Relaxed structures: MnFeCo3Ni3

A uniaxial stress strained MnFeCo3Ni3 along [110]. Positive strain is tensile. The atoms and the rest of the lattice relaxed, so that the only stress is the imposed one.

MnFeCo3Ni3 (P4mm), -1% uniaxial strain along [110], spin-polarized, relaxed in PBEsol (VASP):
{"group": "Cmm2", "cell": {"a": 4.878, "b": 4.92, "c": 7.0}, "sites": [["Co", "2b", 0, 0.5, 0.5002], ["Co", "4c", 0.25, 0.25, 0.2482], ["Fe", "2a", 0, 0, 0.005], ["Mn", "2a", 0, 0, 0.497], ["Ni", "2b", 0, 0.5, 0.0002], ["Ni", "4c", 0.25, 0.25, 0.7506]]}

MnFeCo3Ni3 (P4mm), +1% uniaxial strain along [110], spin-polarized, relaxed in PBEsol (VASP):
{"group": "Cmm2", "cell": {"a": 4.931, "b": 4.976, "c": 6.917}, "sites": [["Co", "2b", 0, 0.5, 0.5009], ["Co", "4c", 0.25, 0.25, 0.7521], ["Fe", "2a", 0, 0, 0.9945], ["Mn", "2a", 0, 0, 0.5023], ["Ni", "2b", 0, 0.5, 0.9998], ["Ni", "4c", 0.25, 0.25, 0.2491]]}

MnFeCo3Ni3 (P4mm), +2% uniaxial strain along [110], spin-polarized, relaxed in PBEsol (VASP):
{"group": "Cmm2", "cell": {"a": 4.935, "b": 5.025, "c": 6.876}, "sites": [["Co", "2b", 0, 0.5, 0.5013], ["Co", "4c", 0.25, 0.25, 0.7523], ["Fe", "2a", 0, 0, 0.9943], ["Mn", "2a", 0, 0, 0.502], ["Ni", "2b", 0, 0.5, 0.9998], ["Ni", "4c", 0.25, 0.25, 0.249]]}

MnFeCo3Ni3 (P4mm), +2% uniaxial strain along [110], other dimensions held, spin-polarized, relaxed in PBEsol (VASP):
{"group": "Cmm2", "cell": {"a": 4.927, "b": 5.025, "c": 6.961}, "sites": [["Co", "2b", 0, 0.5, 0.5013], ["Co", "4c", 0.25, 0.25, 0.7527], ["Fe", "2a", 0, 0, 0.9946], ["Mn", "2a", 0, 0, 0.5012], ["Ni", "2b", 0, 0.5, 0.0001], ["Ni", "4c", 0.25, 0.25, 0.2487]]}
